Relaxed structures: HfO2

The amount of F in HfO2 was varied, by putting it in place of one O atom in cells of 24, 12 and 6 atoms. In each cell the atoms and the lattice relaxed.

HfO2 (P42/mnm), relaxed in PW91 (Quantum ESPRESSO):
{"group": "P4_2/mnm", "cell": {"a": 4.872, "c": 3.238}, "sites": [["Hf", "2a", 0, 0, 0], ["O", "4f", 0.1947, 0.8053, 0.5]]}

F substituting for O in HfO2 (P42/mnm), 6.25% F, relaxed in r2SCAN (VASP):
{"group": "Imm2", "cell": {"a": 6.804, "b": 12.827, "c": 6.887}, "sites": [["F", "2a", 0, 0, 0.7009], ["Hf", "2a", 0, 0, 0.0259], ["Hf", "2b", 0, 0.5, 0.0008], ["Hf", "4d", 0, 0.1347, 0.4899], ["Hf", "4d", 0, 0.2502, 0.9942], ["Hf", "4d", 0, 0.3783, 0.4998], ["O", "2a", 0, 0, 0.3143], ["O", "2b", 0, 0.5, 0.301], ["O", "2b", 0, 0.5, 0.6988], ["O", "4d", 0, 0.2505, 0.6952], ["O", "4d", 0, 0.2516, 0.2992], ["O", "8e", 0.1944, 0.1236, 0.9988], ["O", "8e", 0.1982, 0.3754, 0.0016]]}

F substituting for O in HfO2 (P42/mnm), 6.25% F, relaxed in PBE (GPAW):
{"group": "Imm2", "cell": {"a": 6.898, "b": 12.962, "c": 6.989}, "sites": [["F", "2a", 0, 0, 0.7007], ["Hf", "2a", 0, 0, 0.0268], ["Hf", "2b", 0, 0.5, 0.0008], ["Hf", "4d", 0, 0.135, 0.4898], ["Hf", "4d", 0, 0.2502, 0.9941], ["Hf", "4d", 0, 0.3784, 0.4999], ["O", "2a", 0, 0, 0.3149], ["O", "2b", 0, 0.5, 0.3009], ["O", "2b", 0, 0.5, 0.6988], ["O", "4d", 0, 0.2505, 0.6951], ["O", "4d", 0, 0.2519, 0.2992], ["O", "8e", 0.1943, 0.1236, 0.999], ["O", "8e", 0.1981, 0.3753, 0.0012]]}

F substituting for O in HfO2 (P42/mnm), 12.5% F, spin-polarized, relaxed in r2SCAN (VASP):
12
Lattice="4.8873 0.0848 3.1945 0.0848 4.8873 3.1945 -0.0848 -4.8873 3.1945" pbc="T T T"
O 0.937 -0.939 1.578
Hf 0.072 -4.731 3.194
O 1.462 -3.341 3.194
F 3.395 -1.407 3.194
O 1.423 1.423 3.194
Hf 2.438 2.438 4.667
O 0.937 -0.939 4.81
O 3.948 1.022 4.773
Hf 2.353 -2.449 4.917
O 3.405 -1.397 6.389
Hf 4.836 0.033 6.389
O 3.948 1.022 8.005

F substituting for O in HfO2 (P42/mnm), 12.5% F, spin-polarized, relaxed in PBE (GPAW):
12
Lattice="4.9471 0.0809 3.2339 0.0809 4.9471 3.2339 -0.0809 -4.9471 3.2339" pbc="T T T"
O 0.955 -0.955 1.606
Hf 0.069 -4.797 3.234
O 1.479 -3.387 3.234
F 3.444 -1.422 3.234
O 1.458 1.458 3.234
Hf 2.466 2.466 4.741
O 3.992 1.036 4.84
O 0.955 -0.955 4.862
Hf 2.385 -2.481 4.961
O 3.431 -1.435 6.468
Hf 4.894 0.028 6.468
O 3.992 1.036 8.096

F substituting for O in HfO2 (P42/mnm), 25% F, relaxed in r2SCAN (VASP):
6
Lattice="0 0 3.0752 5.044 0.207 0 0.207 5.044 0" pbc="T T T"
Hf 0.105 0.105 0
O 1.488 1.488 0
F 3.757 3.757 0
O 4.06 1.17 1.538
Hf 2.548 2.548 1.538
O 1.17 4.06 1.538

F substituting for O in HfO2 (P42/mnm), 25% F, relaxed in PBE (GPAW):
6
Lattice="0 0 3.1102 5.1122 0.2065 0 0.2065 5.1122 0" pbc="T T T"
Hf 0.112 0.112 0
O 1.518 1.518 0
F 3.79 3.79 0
O 4.112 1.185 1.555
Hf 2.579 2.579 1.555
O 1.185 4.112 1.555

F substituting for O in HfO2 (P42/mnm), 25% F, relaxed in PW91 (Quantum ESPRESSO):
6
Lattice="0 0 3.115 5.1018 0.2138 0 0.2138 5.1018 0" pbc="T T T"
Hf 0.112 0.112 0
O 1.513 1.513 0
F 3.792 3.792 0
O 4.109 1.188 1.558
Hf 2.576 2.576 1.558
O 1.188 4.109 1.558
